Computed properties of CuAlSi2N4 (I-4)

This crystal was derived from LiAlSi2N4 (I-4; itself made from MgSiAs2 by substitution) by replacing Li by Cu.

How was it computed?
VASP relaxed the cell in PBE, with PBE PAW potentials (N, Al, Si, Cu), a 520 eV cutoff, Gaussian smearing of 0.02 eV. A copy was also relaxed with the machine-learned potential PET-OMAD-S+D3(BJ).

Computing times, on virtual CPUs of a shared server
Method | k-points | One run
PBE (VASP) | 8×8×8 | 3.8 min on 1 CPU
PET-OMAD-S+D3(BJ) | n/a | under 1 s on 1 CPU
One run is the wall time to compute the 8-atom cell from scratch, at fixed geometry with those k-points, plus any analysis of its bands, orbitals and charges, which differs between methods.

Where are the atoms?
{"space_group": "I-4 (No. 82)", "abc_angstrom": [4.373, 4.373, 8.385], "angles": [90, 90, 90], "sites": [["Cu", "2b", 0, 0, 0.5], ["N", "8g", 0.2657, 0.2948, 0.3681], ["Al", "2d", 0.5, 0, 0.25], ["Si", "2c", 0, 0.5, 0.25], ["Si", "2a", 0, 0, 0]]}

Al has 4 N at 1.92 Å; Cu has 4 N at 2.06 Å; Si has 4 N at 1.75 to 1.77 Å.

What does the calculation predict?
Band gap (eV): PBE gives 2.10
Formation energy (eV/atom): PBE gives −0.907, PET-OMAD-S+D3(BJ) gives −1.114
Volume per atom (Å³): PBE gives 10.02, PET-OMAD-S+D3(BJ) gives 9.65
Bulk modulus (GPa): PET-OMAD-S+D3(BJ) gives 235
Harmonic-mean electron mass (m_e): PBE gives 0.410

In PBE the gap is indirect; the valence edge is mainly Cu d and N p; the conduction edge is mainly N s.

What is known of its stability?
At 0 K, PET-OMAD-S+D3(BJ) finds no imaginary vibration in a supercell of 64 atoms.